Relaxed structures: BaRuO3

In BaRuO3, every Ru atom was replaced by Ti, Nb or Ta. Each began in the structure of BaRuO3, and the atoms and the lattice relaxed within its symmetry.

BaTiO3 (P63/mmc), unstable to distortion according to a learned potential, relaxed in PBEsol (VASP):
{"group": "P6_3/mmc", "cell": {"a": 5.737, "c": 9.436}, "sites": [["Ba", "2a", 0, 0, 0], ["Ba", "2c", "1/3", "2/3", 0.25], ["O", "6g", 0, 0.5, 0], ["O", "6h", 0.1841, 0.3682, 0.75], ["Ti", "4f", "1/3", "2/3", 0.6114]]}

BaTaO3 (P63/mmc), relaxed in PBEsol (VASP):
{"group": "P6_3/mmc", "cell": {"a": 5.941, "c": 9.421}, "sites": [["Ba", "2a", 0, 0, 0], ["Ba", "2c", "1/3", "2/3", 0.25], ["O", "6g", 0, 0.5, 0], ["O", "6h", 0.1737, 0.3474, 0.75], ["Ta", "4f", "1/3", "2/3", 0.6156]]}

BaNbO3 (P63/mmc), held on the lattice of BaRuO3, relaxed in PBEsol (VASP):
{"group": "P6_3/mmc", "cell": {"a": 5.703, "c": 9.455}, "sites": [["Ba", "2a", 0, 0, 0], ["Ba", "2c", "1/3", "2/3", 0.25], ["Nb", "4f", "1/3", "2/3", 0.618], ["O", "6g", 0, 0.5, 0], ["O", "6h", 0.1683, 0.3365, 0.75]]}
